Crystal record: NaLi5S6 (R32)

This crystal was built from LiO (P-6m2) by replacing 16.7% of the Li by Na in an ordered pattern, then replacing O by S.

Method
VASP relaxed the cell in r2SCAN, with PBE PAW potentials (Li_sv, Na_pv, S), a 520 eV cutoff, Gaussian smearing of 0.1 eV. That geometry also served for the hybrid HSE06 (VASP). A copy was also relaxed with PBEsol (Quantum ESPRESSO).

Computing times, on virtual CPUs of a shared Intel Xeon server
Method | k-points | One run
r2SCAN (VASP) | 6×6×6 | not given
PBEsol (Quantum ESPRESSO) | 6×6×6 | 2.8 min on 2 CPUs
MVS (VASP) | 6×6×6 | not given
HSE06 (VASP) | 3×3×3 | not given
One run is the wall time to compute the 12-atom cell from scratch, at fixed geometry with those k-points, plus any analysis of its bands, orbitals and charges, which differs between methods.

A machine-learned potential finds that this structure, once disturbed, distorts and gains at least 16 meV per atom. The formation energy's elemental references include the S8 molecule.

Properties
Property | r2SCAN | HSE06 | PBEsol
Band gap (eV) | 0.57 | 1.31 | 0.02
Formation energy (eV/atom) | −1.031 | n/a | −0.903
Volume per atom (Å³) | 17.89 | n/a | 17.39
Harmonic-mean electron mass (m_e) | 0.324 | n/a | n/a
Harmonic-mean hole mass (m_e) | 0.76 | n/a | n/a

In r2SCAN the gap is indirect; the valence edge is mainly S p; the conduction edge is mainly S p and S s.

Stability
At 0 K, the machine-learned potential SevenNet-0 finds no imaginary vibration at the zone centre.

Structure
data_NaLi5S6
_symmetry_space_group_name_H-M 'R32'
_symmetry_Int_Tables_number 155
_cell_length_a 7.028
_cell_length_b 7.028
_cell_length_c 15.059
_cell_angle_alpha 90
_cell_angle_beta 90
_cell_angle_gamma 120
loop_
_atom_site_label
_atom_site_fract_x
_atom_site_fract_y
_atom_site_fract_z
Na1 0 0 0
Li1 0 0 0.3317
Li2 0 0.3249 0.5
S1 0.6475 0.0035 0.0713

Na has 6 S at 2.71 Å; Li has 6 S at 2.49 to 2.85 Å.